Relaxed structures: Sn3S2Se4

In a sheet of Sn3S2Se4, a fraction x of the S atoms was replaced by Te. Every composition used one cell of 9 atoms with 2 of these sites, and the atoms and the in-plane lattice relaxed.

A sheet of Sn3S2Se4, relaxed in r2SCAN (VASP):
9
Lattice="-0.7165 3.7164 0 -9.2762 -3.7158 0 0 0 16.2141" pbc="T T F"
Se -7.53 -1.452 6.528
Se -4.625 1.036 6.506
S -1.069 -0.206 6.677
Sn -3.177 -0.613 8.09
Sn -6.786 0.619 8.107
Sn -0.401 1.85 8.125
S -2.51 1.443 9.537
Se -5.324 -1.027 9.686
Se -8.946 0.202 9.708

A sheet of Sn3S2Se4, relaxed in PBE (GPAW):
9
Lattice="-0.7214 3.7415 0 -9.3384 -3.7408 0 0 0 16.2141" pbc="T T F"
Se -7.58 -1.461 6.507
Se -4.657 1.042 6.487
S -1.077 -0.208 6.662
Sn -3.2 -0.617 8.091
Sn -6.831 0.623 8.107
Sn -0.403 1.863 8.123
S -2.526 1.453 9.552
Se -5.361 -1.034 9.707
Se -9.005 0.204 9.727

A sheet of Sn3TeSSe4, relaxed in r2SCAN (VASP):
9
Lattice="-0.7322 3.7977 0 -9.4463 -3.7907 0 0 0 16.3149" pbc="T T F"
Se -7.687 -1.482 6.504
Se -4.682 1.067 6.532
S -1.101 -0.212 6.755
Sn -3.275 -0.631 8.132
Sn -6.918 0.636 8.057
Sn -9.809 -1.891 8.152
Se -5.5 -1.06 9.631
Se -9.025 0.229 9.677
Te -2.569 1.474 9.978

A sheet of Sn3TeSSe4, relaxed in PBE (GPAW):
9
Lattice="-0.7366 3.8203 0 -9.5033 -3.8135 0 0 0 16.3149" pbc="T T F"
Se -7.733 -1.491 6.489
Se -4.714 1.072 6.507
S -1.105 -0.213 6.736
Sn -3.294 -0.635 8.123
Sn -6.959 0.639 8.064
Sn -9.869 -1.903 8.155
Se -5.526 -1.065 9.653
Se -9.083 0.23 9.701
Te -2.59 1.482 9.989

A sheet of Sn3Te2Se4, relaxed in r2SCAN (VASP):
9
Lattice="-0.7472 3.8755 0 -9.6363 -3.8677 0 0 0 16.389" pbc="T T F"
Te -1.118 -0.215 6.411
Se -7.757 -1.496 6.639
Se -4.88 1.069 6.645
Sn -9.949 -1.918 8.193
Sn -3.407 -0.657 8.196
Sn -7.052 0.65 8.195
Se -5.599 -1.079 9.75
Se -9.223 0.232 9.744
Te -2.602 1.508 9.978

A sheet of Sn3Te2Se4, relaxed in PBE (GPAW):
9
Lattice="-0.7498 3.8888 0 -9.6807 -3.8832 0 0 0 16.389" pbc="T T F"
Te -1.111 -0.214 6.398
Se -7.81 -1.506 6.626
Se -4.909 1.07 6.597
Sn -9.99 -1.926 8.23
Sn -3.427 -0.661 8.159
Sn -7.083 0.651 8.195
Se -5.607 -1.081 9.763
Se -9.258 0.232 9.792
Te -2.625 1.511 9.992
